Relaxed structures: Rh4Cu2In2BC

Shear strain was applied to Rh4Cu2In2BC between [110] and [001]. The strain is the decrease of the right angle between them, in hundredths of a radian. Indices refer to the conventional cell of the ordered crystal (I4/mmm). On the tetragonal axes of the simpler crystal in which C and B aren't told apart, [001] is of the type <001> and [110] is of the type <100>. Only the atoms relaxed in the strained cells.

Rh4Cu2In2BC (I4/mmm), relaxed in r2SCAN+SOC:
{"group": "I4/mmm", "cell": {"a": 5.774, "c": 8.031}, "sites": [["B", "2a", 0, 0, 0], ["C", "2b", 0, 0, 0.5], ["Cu", "4e", 0, 0, 0.2539], ["In", "4d", 0, 0.5, 0.25], ["Rh", "8h", 0.2479, 0.2479, 0.5]]}

Rh4Cu2In2BC (I4/mmm), relaxed in HSE06:
{"group": "I4/mmm", "cell": {"a": 5.729, "c": 8.118}, "sites": [["B", "2b", 0, 0, 0.5], ["C", "2a", 0, 0, 0], ["Cu", "4e", 0, 0, 0.2462], ["In", "4d", 0, 0.5, 0.25], ["Rh", "8h", 0.2474, 0.2474, 0]]}

Rh4Cu2In2BC (I4/mmm), relaxed in HSE12:
{"group": "I4/mmm", "cell": {"a": 5.716, "c": 8.114}, "sites": [["B", "2b", 0, 0, 0.5], ["C", "2a", 0, 0, 0], ["Cu", "4e", 0, 0, 0.2463], ["In", "4d", 0, 0.5, 0.25], ["Rh", "8h", 0.2473, 0.2473, 0]]}

Rh4Cu2In2BC (I4/mmm), +2.25% shear strain between [110] and [001], relaxed in r2SCAN:
{"group": "C2/m", "cell": {"a": 8.033, "b": 8.166, "c": 5.663, "beta": 133.87}, "sites": [["B", "2a", 0, 0, 0], ["C", "2b", 0, 0.5, 0], ["Cu", "4i", 0.2425, 0.5, 0.9929], ["In", "4h", 0, 0.2476, 0.5], ["Rh", "4g", 0, 0.2519, 0], ["Rh", "4i", 0.2465, 0.5, 0.4955]]}

Rh4Cu2In2BC (I4/mmm), +2.25% shear strain between [110] and [001], relaxed in PBEsol:
{"group": "C2/m", "cell": {"a": 7.99, "b": 8.125, "c": 5.633, "beta": 133.86}, "sites": [["B", "2a", 0, 0, 0], ["C", "2b", 0, 0.5, 0], ["Cu", "4i", 0.243, 0.5, 0.9939], ["In", "4h", 0, 0.2477, 0.5], ["Rh", "4g", 0, 0.2523, 0], ["Rh", "4i", 0.246, 0.5, 0.495]]}

Rh4Cu2In2BC (I4/mmm), +2.25% shear strain between [110] and [001], relaxed in r2SCAN+SOC:
{"group": "C2/m", "cell": {"a": 8.031, "b": 8.166, "c": 5.662, "beta": 133.87}, "sites": [["B", "2a", 0, 0, 0], ["C", "2b", 0, 0.5, 0], ["Cu", "4i", 0.2425, 0.5, 0.993], ["In", "4h", 0, 0.2476, 0.5], ["Rh", "4g", 0, 0.2519, 0], ["Rh", "4i", 0.2465, 0.5, 0.4955]]}

Rh4Cu2In2BC (I4/mmm), +2.25% shear strain between [110] and [001], relaxed in HSE06:
{"group": "C2/m", "cell": {"a": 8.103, "b": 8.102, "c": 5.67, "beta": 134.3}, "sites": [["B", "2d", 0, 0.5, 0.5], ["C", "2c", 0, 0, 0.5], ["Cu", "4i", 0.2432, 0, 0.9924], ["In", "4g", 0, 0.2521, 0], ["Rh", "4h", 0, 0.2475, 0.5], ["Rh", "4i", 0.2463, 0, 0.4982]]}

Rh4Cu2In2BC (I4/mmm), +2.25% shear strain between [110] and [001], relaxed in HSE12:
{"group": "C2/m", "cell": {"a": 8.085, "b": 8.084, "c": 5.662, "beta": 134.25}, "sites": [["B", "2d", 0, 0.5, 0.5], ["C", "2c", 0, 0, 0.5], ["Cu", "4i", 0.2433, 0, 0.9925], ["In", "4g", 0, 0.2521, 0], ["Rh", "4h", 0, 0.2474, 0.5], ["Rh", "4i", 0.2463, 0, 0.4983]]}

Rh4Cu2In2BC (I4/mmm), +4.5% shear strain between [110] and [001], relaxed in r2SCAN:
{"group": "C2/m", "cell": {"a": 8.035, "b": 8.166, "c": 5.598, "beta": 133.22}, "sites": [["B", "2a", 0, 0, 0], ["C", "2b", 0, 0.5, 0], ["Cu", "4i", 0.2392, 0.5, 0.9866], ["In", "4h", 0, 0.2454, 0.5], ["Rh", "4g", 0, 0.2515, 0], ["Rh", "4i", 0.2449, 0.5, 0.4947]]}

Rh4Cu2In2BC (I4/mmm), +4.5% shear strain between [110] and [001], relaxed in PBEsol:
{"group": "C2/m", "cell": {"a": 7.991, "b": 8.125, "c": 5.569, "beta": 133.21}, "sites": [["B", "2a", 0, 0, 0], ["C", "2b", 0, 0.5, 0], ["Cu", "4i", 0.2402, 0.5, 0.9885], ["In", "4h", 0, 0.2455, 0.5], ["Rh", "4g", 0, 0.252, 0], ["Rh", "4i", 0.2444, 0.5, 0.4943]]}

Rh4Cu2In2BC (I4/mmm), +4.5% shear strain between [110] and [001], relaxed in r2SCAN+SOC:
{"group": "C2/m", "cell": {"a": 8.033, "b": 8.166, "c": 5.598, "beta": 133.21}, "sites": [["B", "2a", 0, 0, 0], ["C", "2b", 0, 0.5, 0], ["Cu", "4i", 0.2392, 0.5, 0.9867], ["In", "4h", 0, 0.2455, 0.5], ["Rh", "4g", 0, 0.2515, 0], ["Rh", "4i", 0.2449, 0.5, 0.4947]]}

Rh4Cu2In2BC (I4/mmm), +4.5% shear strain between [110] and [001], relaxed in HSE06:
{"group": "C2/m", "cell": {"a": 8.104, "b": 8.102, "c": 5.606, "beta": 133.65}, "sites": [["B", "2d", 0, 0.5, 0.5], ["C", "2c", 0, 0, 0.5], ["Cu", "4i", 0.2403, 0, 0.9921], ["In", "4g", 0, 0.2541, 0], ["Rh", "4h", 0, 0.2477, 0.5], ["Rh", "4i", 0.2453, 0, 0.4967]]}

Rh4Cu2In2BC (I4/mmm), +4.5% shear strain between [110] and [001], relaxed in HSE12:
{"group": "C2/m", "cell": {"a": 8.086, "b": 8.084, "c": 5.598, "beta": 133.6}, "sites": [["B", "2d", 0, 0.5, 0.5], ["C", "2c", 0, 0, 0.5], ["Cu", "4i", 0.2405, 0, 0.9923], ["In", "4g", 0, 0.254, 0], ["Rh", "4h", 0, 0.2476, 0.5], ["Rh", "4i", 0.2453, 0, 0.497]]}

Rh4Cu2In2BC (I4/mmm), +6.75% shear strain between [110] and [001], relaxed in r2SCAN:
{"group": "C2/m", "cell": {"a": 8.037, "b": 8.166, "c": 5.534, "beta": 132.56}, "sites": [["B", "2a", 0, 0, 0], ["C", "2b", 0, 0.5, 0], ["Cu", "4i", 0.2364, 0.5, 0.9815], ["In", "4h", 0, 0.2435, 0.5], ["Rh", "4g", 0, 0.251, 0], ["Rh", "4i", 0.2433, 0.5, 0.4935]]}

Rh4Cu2In2BC (I4/mmm), +6.75% shear strain between [110] and [001], relaxed in PBEsol:
{"group": "C2/m", "cell": {"a": 7.994, "b": 8.125, "c": 5.505, "beta": 132.55}, "sites": [["B", "2a", 0, 0, 0], ["C", "2b", 0, 0.5, 0], ["Cu", "4i", 0.2377, 0.5, 0.984], ["In", "4h", 0, 0.2436, 0.5], ["Rh", "4g", 0, 0.2516, 0], ["Rh", "4i", 0.2428, 0.5, 0.4934]]}

Rh4Cu2In2BC (I4/mmm), +6.75% shear strain between [110] and [001], relaxed in r2SCAN+SOC:
{"group": "C2/m", "cell": {"a": 8.035, "b": 8.166, "c": 5.534, "beta": 132.55}, "sites": [["B", "2a", 0, 0, 0], ["C", "2b", 0, 0.5, 0], ["Cu", "4i", 0.2365, 0.5, 0.9816], ["In", "4h", 0, 0.2435, 0.5], ["Rh", "4g", 0, 0.251, 0], ["Rh", "4i", 0.2433, 0.5, 0.4935]]}

Rh4Cu2In2BC (I4/mmm), +6.75% shear strain between [110] and [001], relaxed in HSE06:
{"group": "C2/m", "cell": {"a": 8.107, "b": 8.102, "c": 5.541, "beta": 133.01}, "sites": [["B", "2d", 0, 0.5, 0.5], ["C", "2c", 0, 0, 0.5], ["Cu", "4i", 0.2378, 0, 0.9918], ["In", "4g", 0, 0.2559, 0], ["Rh", "4h", 0, 0.2481, 0.5], ["Rh", "4i", 0.2442, 0, 0.4955]]}

Rh4Cu2In2BC (I4/mmm), +6.75% shear strain between [110] and [001], relaxed in HSE12:
{"group": "C2/m", "cell": {"a": 8.089, "b": 8.084, "c": 5.534, "beta": 132.96}, "sites": [["B", "2d", 0, 0.5, 0.5], ["C", "2c", 0, 0, 0.5], ["Cu", "4i", 0.2379, 0, 0.9919], ["In", "4g", 0, 0.2558, 0], ["Rh", "4h", 0, 0.248, 0.5], ["Rh", "4i", 0.2444, 0, 0.4959]]}
